Relaxed structures: LiBaScP2

In LiBaScP2, every P atom was replaced by As or Sb. Each began in the structure of LiBaScP2, and the atoms and the lattice relaxed within its symmetry.

LiBaScP2 (I-4m2), relaxed in PBEsol (Quantum ESPRESSO):
{"group": "I-4m2", "cell": {"a": 4.183, "c": 12.95}, "sites": [["Ba", "2c", 0, 0.5, 0.25], ["Li", "2a", 0, 0, 0], ["P", "4f", 0, 0.5, 0.6106], ["Sc", "2b", 0, 0, 0.5]]}

LiBaScP2 (I-4m2), relaxed in HSE06 (VASP):
{"group": "I-4m2", "cell": {"a": 4.205, "c": 13.287}, "sites": [["Ba", "2c", 0, 0.5, 0.25], ["Li", "2a", 0, 0, 0], ["P", "4f", 0, 0.5, 0.6086], ["Sc", "2b", 0, 0, 0.5]]}

LiBaScP2 (I-4m2), relaxed in r2SCAN0 (VASP):
{"group": "I-4m2", "cell": {"a": 4.203, "c": 13.354}, "sites": [["Ba", "2c", 0, 0.5, 0.25], ["Li", "2a", 0, 0, 0], ["P", "4f", 0, 0.5, 0.6079], ["Sc", "2b", 0, 0, 0.5]]}

LiBaScP2 (I-4m2), relaxed in LDA (SIESTA):
{"group": "I-4m2", "cell": {"a": 4.158, "c": 12.753}, "sites": [["Ba", "2c", 0, 0.5, 0.25], ["Li", "2a", 0, 0, 0], ["P", "4f", 0, 0.5, 0.6112], ["Sc", "2b", 0, 0, 0.5]]}

LiBaScAs2 (I-4m2), relaxed in PBEsol (Quantum ESPRESSO):
{"group": "I-4m2", "cell": {"a": 4.293, "c": 13.205}, "sites": [["As", "4f", 0, 0.5, 0.6132], ["Ba", "2c", 0, 0.5, 0.25], ["Li", "2a", 0, 0, 0], ["Sc", "2b", 0, 0, 0.5]]}

LiBaScAs2 (I-4m2), relaxed in HSE06 (VASP):
{"group": "I-4m2", "cell": {"a": 4.311, "c": 13.575}, "sites": [["As", "4f", 0, 0.5, 0.6109], ["Ba", "2c", 0, 0.5, 0.25], ["Li", "2a", 0, 0, 0], ["Sc", "2b", 0, 0, 0.5]]}

LiBaScAs2 (I-4m2), relaxed in r2SCAN0 (VASP):
{"group": "I-4m2", "cell": {"a": 4.3, "c": 13.652}, "sites": [["As", "4f", 0, 0.5, 0.61], ["Ba", "2c", 0, 0.5, 0.25], ["Li", "2a", 0, 0, 0], ["Sc", "2b", 0, 0, 0.5]]}

LiBaScAs2 (I-4m2), relaxed in LDA (SIESTA):
{"group": "I-4m2", "cell": {"a": 4.259, "c": 13.05}, "sites": [["As", "4f", 0, 0.5, 0.6132], ["Ba", "2c", 0, 0.5, 0.25], ["Li", "2a", 0, 0, 0], ["Sc", "2b", 0, 0, 0.5]]}

LiBaScSb2 (I-4m2), relaxed in PBEsol (Quantum ESPRESSO):
{"group": "I-4m2", "cell": {"a": 4.575, "c": 13.709}, "sites": [["Ba", "2c", 0, 0.5, 0.25], ["Li", "2a", 0, 0, 0], ["Sb", "4f", 0, 0.5, 0.6188], ["Sc", "2b", 0, 0, 0.5]]}

LiBaScSb2 (I-4m2), relaxed in HSE06 (VASP):
{"group": "I-4m2", "cell": {"a": 4.588, "c": 14.282}, "sites": [["Ba", "2c", 0, 0.5, 0.25], ["Li", "2a", 0, 0, 0], ["Sb", "4f", 0, 0.5, 0.616], ["Sc", "2b", 0, 0, 0.5]]}

LiBaScSb2 (I-4m2), relaxed in r2SCAN0 (VASP):
{"group": "I-4m2", "cell": {"a": 4.575, "c": 14.462}, "sites": [["Ba", "2c", 0, 0.5, 0.25], ["Li", "2a", 0, 0, 0], ["Sb", "4f", 0, 0.5, 0.6148], ["Sc", "2b", 0, 0, 0.5]]}

LiBaScSb2 (I-4m2), relaxed in LDA (SIESTA):
{"group": "I-4m2", "cell": {"a": 4.531, "c": 13.63}, "sites": [["Ba", "2c", 0, 0.5, 0.25], ["Li", "2a", 0, 0, 0], ["Sb", "4f", 0, 0.5, 0.6186], ["Sc", "2b", 0, 0, 0.5]]}

LiBaScAs2 (I-4m2), held on the lattice of LiBaScP2, relaxed in r2SCAN (VASP):
{"group": "I-4m2", "cell": {"a": 4.216, "c": 13.329}, "sites": [["As", "4f", 0, 0.5, 0.6134], ["Ba", "2c", 0, 0.5, 0.25], ["Li", "2a", 0, 0, 0], ["Sc", "2b", 0, 0, 0.5]]}

LiBaScAs2 (I-4m2), held on the lattice of LiBaScP2, relaxed in PBEsol (Quantum ESPRESSO):
{"group": "I-4m2", "cell": {"a": 4.183, "c": 12.95}, "sites": [["As", "4f", 0, 0.5, 0.6164], ["Ba", "2c", 0, 0.5, 0.25], ["Li", "2a", 0, 0, 0], ["Sc", "2b", 0, 0, 0.5]]}

LiBaScAs2 (I-4m2), held on the lattice of LiBaScP2, relaxed in HSE06 (VASP):
{"group": "I-4m2", "cell": {"a": 4.205, "c": 13.287}, "sites": [["As", "4f", 0, 0.5, 0.614], ["Ba", "2c", 0, 0.5, 0.25], ["Li", "2a", 0, 0, 0], ["Sc", "2b", 0, 0, 0.5]]}

LiBaScAs2 (I-4m2), held on the lattice of LiBaScP2, relaxed in r2SCAN0 (VASP):
{"group": "I-4m2", "cell": {"a": 4.203, "c": 13.352}, "sites": [["As", "4f", 0, 0.5, 0.613], ["Ba", "2c", 0, 0.5, 0.25], ["Li", "2a", 0, 0, 0], ["Sc", "2b", 0, 0, 0.5]]}

LiBaScAs2 (I-4m2), held on the lattice of LiBaScP2, relaxed in LDA (SIESTA):
{"group": "I-4m2", "cell": {"a": 4.158, "c": 12.754}, "sites": [["As", "4f", 0, 0.5, 0.6162], ["Ba", "2c", 0, 0.5, 0.25], ["Li", "2a", 0, 0, 0], ["Sc", "2b", 0, 0, 0.5]]}
